Relaxed structures: Mg3Sc4Hf

In Mg3Sc4Hf, every Hf atom was replaced by Ti, Zr or Ta. Each began in the structure of Mg3Sc4Hf, and the atoms and the lattice relaxed within its symmetry.

Mg3Sc4Hf (P4/mmm), relaxed in MS-B86bl (VASP):
{"group": "P4/mmm", "cell": {"a": 3.276, "c": 17.789}, "sites": [["Hf", "1d", 0.5, 0.5, 0.5], ["Mg", "1c", 0.5, 0.5, 0], ["Mg", "2h", 0.5, 0.5, 0.2499], ["Sc", "2g", 0, 0, 0.1251], ["Sc", "2g", 0, 0, 0.3796]]}

Mg3Sc4Hf (P4/mmm), relaxed in r2SCAN+rVV10+SOC (our DFT code):
{"group": "P4/mmm", "cell": {"a": 3.251, "c": 17.558}, "sites": [["Hf", "1d", 0.5, 0.5, 0.5], ["Mg", "1c", 0.5, 0.5, 0], ["Mg", "2h", 0.5, 0.5, 0.2493], ["Sc", "2g", 0, 0, 0.1249], ["Sc", "2g", 0, 0, 0.3783]]}

Mg3Sc4Ti (P4/mmm), relaxed in PBEsol (our DFT code):
{"group": "P4/mmm", "cell": {"a": 3.18, "c": 17.427}, "sites": [["Mg", "1c", 0.5, 0.5, 0], ["Mg", "2h", 0.5, 0.5, 0.2556], ["Sc", "2g", 0, 0, 0.1281], ["Sc", "2g", 0, 0, 0.3883], ["Ti", "1d", 0.5, 0.5, 0.5]]}

Mg3Sc4Ti (P4/mmm), relaxed in MS-B86bl (VASP):
{"group": "P4/mmm", "cell": {"a": 3.253, "c": 17.613}, "sites": [["Mg", "1c", 0.5, 0.5, 0], ["Mg", "2h", 0.5, 0.5, 0.2552], ["Sc", "2g", 0, 0, 0.1279], ["Sc", "2g", 0, 0, 0.3871], ["Ti", "1d", 0.5, 0.5, 0.5]]}

Mg3Sc4Ti (P4/mmm), relaxed in r2SCAN+rVV10+SOC (our DFT code):
{"group": "P4/mmm", "cell": {"a": 3.218, "c": 17.419}, "sites": [["Mg", "1c", 0.5, 0.5, 0], ["Mg", "2h", 0.5, 0.5, 0.2554], ["Sc", "2g", 0, 0, 0.1281], ["Sc", "2g", 0, 0, 0.387], ["Ti", "1d", 0.5, 0.5, 0.5]]}

Mg3Sc4Zr (P4/mmm), relaxed in PBEsol (our DFT code):
{"group": "P4/mmm", "cell": {"a": 3.231, "c": 17.497}, "sites": [["Mg", "1c", 0.5, 0.5, 0], ["Mg", "2h", 0.5, 0.5, 0.2487], ["Sc", "2g", 0, 0, 0.1245], ["Sc", "2g", 0, 0, 0.3778], ["Zr", "1d", 0.5, 0.5, 0.5]]}

Mg3Sc4Zr (P4/mmm), relaxed in MS-B86bl (VASP):
{"group": "P4/mmm", "cell": {"a": 3.309, "c": 17.596}, "sites": [["Mg", "1c", 0.5, 0.5, 0], ["Mg", "2h", 0.5, 0.5, 0.2482], ["Sc", "2g", 0, 0, 0.1247], ["Sc", "2g", 0, 0, 0.3762], ["Zr", "1d", 0.5, 0.5, 0.5]]}

Mg3Sc4Zr (P4/mmm), relaxed in r2SCAN+rVV10+SOC (our DFT code):
{"group": "P4/mmm", "cell": {"a": 3.283, "c": 17.378}, "sites": [["Mg", "1c", 0.5, 0.5, 0], ["Mg", "2h", 0.5, 0.5, 0.2476], ["Sc", "2g", 0, 0, 0.1241], ["Sc", "2g", 0, 0, 0.3753], ["Zr", "1d", 0.5, 0.5, 0.5]]}

Mg3Sc4Ta (P4/mmm), relaxed in PBEsol (our DFT code):
{"group": "P4/mmm", "cell": {"a": 3.129, "c": 17.912}, "sites": [["Mg", "1c", 0.5, 0.5, 0], ["Mg", "2h", 0.5, 0.5, 0.2539], ["Sc", "2g", 0, 0, 0.1278], ["Sc", "2g", 0, 0, 0.3875], ["Ta", "1d", 0.5, 0.5, 0.5]]}

Mg3Sc4Ta (P4/mmm), relaxed in MS-B86bl (VASP):
{"group": "P4/mmm", "cell": {"a": 3.197, "c": 18.021}, "sites": [["Mg", "1c", 0.5, 0.5, 0], ["Mg", "2h", 0.5, 0.5, 0.2544], ["Sc", "2g", 0, 0, 0.1279], ["Sc", "2g", 0, 0, 0.3883], ["Ta", "1d", 0.5, 0.5, 0.5]]}

Mg3Sc4Ta (P4/mmm), relaxed in r2SCAN+rVV10+SOC (our DFT code):
{"group": "P4/mmm", "cell": {"a": 3.146, "c": 18.075}, "sites": [["Mg", "1c", 0.5, 0.5, 0], ["Mg", "2h", 0.5, 0.5, 0.2538], ["Sc", "2g", 0, 0, 0.1278], ["Sc", "2g", 0, 0, 0.387], ["Ta", "1d", 0.5, 0.5, 0.5]]}
